PtSnSe3 (P-1)

PtSnSe3 was derived from PdSnSe3 (C2/m) by replacing Pd by Pt, then rearranging the Pt and Sn atoms into a pattern of space group P-1.

The geometry is from r2SCAN+rVV10 (VASP, 450 eV cutoff) under symmetry constraints. Single-point runs followed with the hybrid HSE06 (VASP). Values from rev-vdW-DF2 (VASP) follow a separate relaxation.

Computing times, on virtual CPUs of a shared Intel Xeon server
Method | k-points | One run
r2SCAN+rVV10 (VASP) | 4×4×3 | 4.4 min on 16 CPUs
rev-vdW-DF2 (VASP) | 4×4×3 | 2.1 min on 12 CPUs
HSE06 (VASP) | 2×2×2 | 12 min on 16 CPUs
One run is the wall time to compute the 20-atom cell from scratch, at fixed geometry with those k-points, plus any analysis of its bands, orbitals and charges, which differs between methods.

An atom moved by 1.1 Å as the cell relaxed, so its bonds may not be those that it was built with. The cell's proportions changed by 34% as it relaxed. Spin-orbit coupling is left out of the properties listed below, though the crystal holds Pt. The density of states is a broadened average over interpolated bands, and can be 20% or more from the value at the Fermi level itself.

The crystal is triclinic, P-1 (No. 2), with a = 6.742 Å, b = 7.393 Å, c = 10.448 Å, α = 98.4°, β = 106.1°, γ = 104.8°. Its sites are Se 2i (0.299, 0.602, 0.0411), 2i (0.234, 0.008, 0.9539), 2i (0.783, 0.044, 0.3895), 2i (0.209, 0.451, 0.6189), 2i (0.208, 0.905, 0.2757), 2i (0.179, 0.364, 0.2775); Pt 2i (0.233, 0.179, 0.4547), 2i (0.505, 0.023, 0.8323); Sn 2i (0.337, 0.697, 0.4613), 2i (0.477, 0.349, 0.1383).

Method | Band gap (eV) | Formation energy (eV/atom) | Volume per atom (Å³) | Density of states within 0.4 eV of E_F (states/eV per atom)
r2SCAN+rVV10 | 0.09 | −0.404 | 23.52 | n/a
HSE06 | 0.39 | n/a | n/a | n/a
rev-vdW-DF2 | 0.00 | −0.331 | 23.71 | 0.26